Relaxed structures: MnAl6

In MnAl6, one Mn atom in 4 was replaced by Ga, In or Au. All runs used one cell of 28 atoms, in which the atoms and the lattice relaxed.

Ga substituting for Mn in MnAl6 (Cmcm), 1 in 4, relaxed in r2SCAN:
{"group": "Imm2", "cell": {"a": 7.478, "b": 17.513, "c": 6.566}, "sites": [["Al", "4c", 0.1771, 0, 0.2738], ["Al", "4c", 0.1906, 0.5, 0.3321], ["Al", "4d", 0, 0.0745, 0.6362], ["Al", "4d", 0, 0.1819, 0.3555], ["Al", "4d", 0, 0.3327, 0.3401], ["Al", "4d", 0, 0.421, 0.6492], ["Al", "8e", 0.1734, 0.1266, 0.002], ["Al", "8e", 0.18, 0.2502, 0.7057], ["Al", "8e", 0.1843, 0.3708, 0.9897], ["Ga", "2b", 0, 0.5, 0.0083], ["Mn", "2a", 0, 0, 0.9555], ["Mn", "4d", 0, 0.2513, 0.0365]]}

Ga substituting for Mn in MnAl6 (Cmcm), 1 in 4, relaxed in PBEsol:
{"group": "Imm2", "cell": {"a": 7.494, "b": 17.529, "c": 6.587}, "sites": [["Al", "4c", 0.1763, 0, 0.2738], ["Al", "4c", 0.1921, 0.5, 0.3297], ["Al", "4d", 0, 0.0746, 0.636], ["Al", "4d", 0, 0.1827, 0.3568], ["Al", "4d", 0, 0.3338, 0.3388], ["Al", "4d", 0, 0.4215, 0.649], ["Al", "8e", 0.1732, 0.1269, 0.0028], ["Al", "8e", 0.1799, 0.2496, 0.7072], ["Al", "8e", 0.1844, 0.3709, 0.9881], ["Ga", "2b", 0, 0.5, 0.0095], ["Mn", "2a", 0, 0, 0.955], ["Mn", "4d", 0, 0.2516, 0.0374]]}

Ga substituting for Mn in MnAl6 (Cmcm), 1 in 4, relaxed in HSE06:
{"group": "Imm2", "cell": {"a": 7.503, "b": 17.464, "c": 6.612}, "sites": [["Al", "4c", 0.1758, 0, 0.7318], ["Al", "4c", 0.1954, 0.5, 0.669], ["Al", "4d", 0, 0.0746, 0.3662], ["Al", "4d", 0, 0.1842, 0.6427], ["Al", "4d", 0, 0.3352, 0.663], ["Al", "4d", 0, 0.4217, 0.3515], ["Al", "8e", 0.1725, 0.1272, 0.9964], ["Al", "8e", 0.18, 0.2493, 0.2904], ["Al", "8e", 0.1838, 0.3709, 0.0141], ["Ga", "2b", 0, 0.5, 0.9826], ["Mn", "2a", 0, 0, 0.0468], ["Mn", "4d", 0, 0.2515, 0.9591]]}

In substituting for Mn in MnAl6 (Cmcm), 1 in 4, relaxed in r2SCAN:
{"group": "Imm2", "cell": {"a": 7.471, "b": 17.835, "c": 6.611}, "sites": [["Al", "4c", 0.1758, 0, 0.2744], ["Al", "4c", 0.1884, 0.5, 0.3636], ["Al", "4d", 0, 0.0736, 0.6358], ["Al", "4d", 0, 0.1817, 0.3513], ["Al", "4d", 0, 0.331, 0.3342], ["Al", "4d", 0, 0.4159, 0.6475], ["Al", "8e", 0.1735, 0.1278, 0.9993], ["Al", "8e", 0.1798, 0.2504, 0.7027], ["Al", "8e", 0.1872, 0.3664, 0.9836], ["In", "2b", 0, 0.5, 0.0197], ["Mn", "2a", 0, 0, 0.9576], ["Mn", "4d", 0, 0.2498, 0.0335]]}

In substituting for Mn in MnAl6 (Cmcm), 1 in 4, relaxed in PBEsol:
{"group": "Imm2", "cell": {"a": 7.482, "b": 17.851, "c": 6.625}, "sites": [["Al", "4c", 0.1749, 0, 0.7243], ["Al", "4c", 0.1902, 0.5, 0.6398], ["Al", "4d", 0, 0.0737, 0.3635], ["Al", "4d", 0, 0.1825, 0.6475], ["Al", "4d", 0, 0.3321, 0.6674], ["Al", "4d", 0, 0.4168, 0.3534], ["Al", "8e", 0.1734, 0.128, 0.9991], ["Al", "8e", 0.1797, 0.2495, 0.2961], ["Al", "8e", 0.1872, 0.3665, 0.0185], ["In", "2b", 0, 0.5, 0.98], ["Mn", "2a", 0, 0, 0.0416], ["Mn", "4d", 0, 0.2501, 0.966]]}

In substituting for Mn in MnAl6 (Cmcm), 1 in 4, relaxed in HSE06:
{"group": "Imm2", "cell": {"a": 7.468, "b": 17.852, "c": 6.64}, "sites": [["Al", "4c", 0.1744, 0, 0.7271], ["Al", "4c", 0.1916, 0.5, 0.6384], ["Al", "4d", 0, 0.0735, 0.3648], ["Al", "4d", 0, 0.1833, 0.6479], ["Al", "4d", 0, 0.3324, 0.6689], ["Al", "4d", 0, 0.416, 0.3548], ["Al", "8e", 0.1732, 0.1282, 0.9984], ["Al", "8e", 0.1797, 0.2493, 0.2943], ["Al", "8e", 0.1865, 0.3662, 0.0201], ["In", "2b", 0, 0.5, 0.9777], ["Mn", "2a", 0, 0, 0.0419], ["Mn", "4d", 0, 0.2498, 0.9627]]}

Au substituting for Mn in MnAl6 (Cmcm), 1 in 4, relaxed in r2SCAN:
{"group": "Imm2", "cell": {"a": 7.436, "b": 17.737, "c": 6.5}, "sites": [["Al", "4c", 0.1766, 0, 0.2803], ["Al", "4c", 0.1863, 0.5, 0.3254], ["Al", "4d", 0, 0.0736, 0.6387], ["Al", "4d", 0, 0.1749, 0.3499], ["Al", "4d", 0, 0.3234, 0.3474], ["Al", "4d", 0, 0.418, 0.6428], ["Al", "8e", 0.1754, 0.1258, 0.995], ["Al", "8e", 0.1804, 0.2535, 0.7065], ["Al", "8e", 0.1822, 0.3692, 0.0025], ["Au", "2b", 0, 0.5, 0.9864], ["Mn", "2a", 0, 0, 0.9575], ["Mn", "4d", 0, 0.2487, 0.0354]]}

Au substituting for Mn in MnAl6 (Cmcm), 1 in 4, relaxed in PBEsol:
{"group": "Imm2", "cell": {"a": 7.437, "b": 17.766, "c": 6.521}, "sites": [["Al", "4c", 0.1762, 0, 0.7192], ["Al", "4c", 0.1866, 0.5, 0.6758], ["Al", "4d", 0, 0.0737, 0.3613], ["Al", "4d", 0, 0.1755, 0.6493], ["Al", "4d", 0, 0.3242, 0.6533], ["Al", "4d", 0, 0.4185, 0.3575], ["Al", "8e", 0.1754, 0.1258, 0.004], ["Al", "8e", 0.1802, 0.2529, 0.2928], ["Al", "8e", 0.1821, 0.3691, 0.9988], ["Au", "2b", 0, 0.5, 0.0134], ["Mn", "2a", 0, 0, 0.0428], ["Mn", "4d", 0, 0.2488, 0.9641]]}

Au substituting for Mn in MnAl6 (Cmcm), 1 in 4, relaxed in HSE06:
{"group": "Imm2", "cell": {"a": 7.43, "b": 17.771, "c": 6.515}, "sites": [["Al", "4c", 0.1759, 0, 0.7221], ["Al", "4c", 0.1879, 0.5, 0.6758], ["Al", "4d", 0, 0.0735, 0.3623], ["Al", "4d", 0, 0.1765, 0.6485], ["Al", "4d", 0, 0.3244, 0.6549], ["Al", "4d", 0, 0.4181, 0.3587], ["Al", "8e", 0.1751, 0.1259, 0.0029], ["Al", "8e", 0.1803, 0.2527, 0.2907], ["Al", "8e", 0.1816, 0.3687, 0], ["Au", "2b", 0, 0.5, 0.0129], ["Mn", "2a", 0, 0, 0.0443], ["Mn", "4d", 0, 0.2484, 0.9618]]}
